Relaxed structures: HfSnSiGeO8

In HfSnSiGeO8, one Sn atom in 4 was replaced by Sb or Bi. All runs used one cell of 48 atoms, in which the atoms and the lattice relaxed.

Sb substituting for Sn in HfSnSiGeO8 (Imm2), 1 in 4, relaxed in PBEsol (VASP):
{"group": "Fmm2", "cell": {"a": 12.865, "b": 13.055, "c": 12.034}, "sites": [["Ge", "8c", 0, 0.2489, 0.752], ["Ge", "8d", 0.2491, 0, 0.5012], ["Hf", "4a", 0, 0, 0.3745], ["Hf", "4a", 0, 0, 0.8724], ["Hf", "8b", 0.25, 0.25, 0.1235], ["O", "8c", 0, 0.159, 0.883], ["O", "8c", 0, 0.1591, 0.3827], ["O", "8c", 0, 0.1594, 0.6184], ["O", "8c", 0, 0.1606, 0.1187], ["O", "8d", 0.1064, 0, 0.4989], ["O", "8d", 0.1069, 0, 0.9986], ["O", "8d", 0.1089, 0, 0.7508], ["O", "8d", 0.1097, 0, 0.2519], ["O", "16e", 0.1408, 0.2499, 0.5008], ["O", "16e", 0.1433, 0.25, 0.749], ["O", "16e", 0.2498, 0.0902, 0.8684], ["O", "16e", 0.25, 0.0907, 0.1328], ["Sb", "4a", 0, 0, 0.1246], ["Si", "8c", 0, 0.2489, 0.4973], ["Si", "8d", 0.249, 0, 0.748], ["Sn", "4a", 0, 0, 0.6247], ["Sn", "8b", 0.25, 0.25, 0.3748]]}

Bi substituting for Sn in HfSnSiGeO8 (Imm2), 1 in 4, spin-polarized, relaxed in PBEsol (VASP):
{"group": "Fmm2", "cell": {"a": 12.89, "b": 13.113, "c": 12.059}, "sites": [["Bi", "4a", 0, 0, 0.126], ["Ge", "8c", 0, 0.2467, 0.7518], ["Ge", "8d", 0.2483, 0, 0.5011], ["Hf", "4a", 0, 0, 0.3747], ["Hf", "4a", 0, 0, 0.8723], ["Hf", "8b", 0.25, 0.25, 0.1231], ["O", "8c", 0, 0.1568, 0.6187], ["O", "8c", 0, 0.1592, 0.3815], ["O", "8c", 0, 0.1594, 0.8828], ["O", "8c", 0, 0.1679, 0.1173], ["O", "8d", 0.1061, 0, 0.4996], ["O", "8d", 0.1086, 0, 0.7497], ["O", "8d", 0.11, 0, 0.9915], ["O", "8d", 0.1154, 0, 0.2615], ["O", "16e", 0.1412, 0.2478, 0.5003], ["O", "16e", 0.1436, 0.2493, 0.7487], ["O", "16e", 0.248, 0.0908, 0.8694], ["O", "16e", 0.2489, 0.0906, 0.1326], ["Si", "8c", 0, 0.247, 0.4968], ["Si", "8d", 0.2477, 0, 0.7492], ["Sn", "4a", 0, 0, 0.6247], ["Sn", "8b", 0.25, 0.25, 0.3746]]}
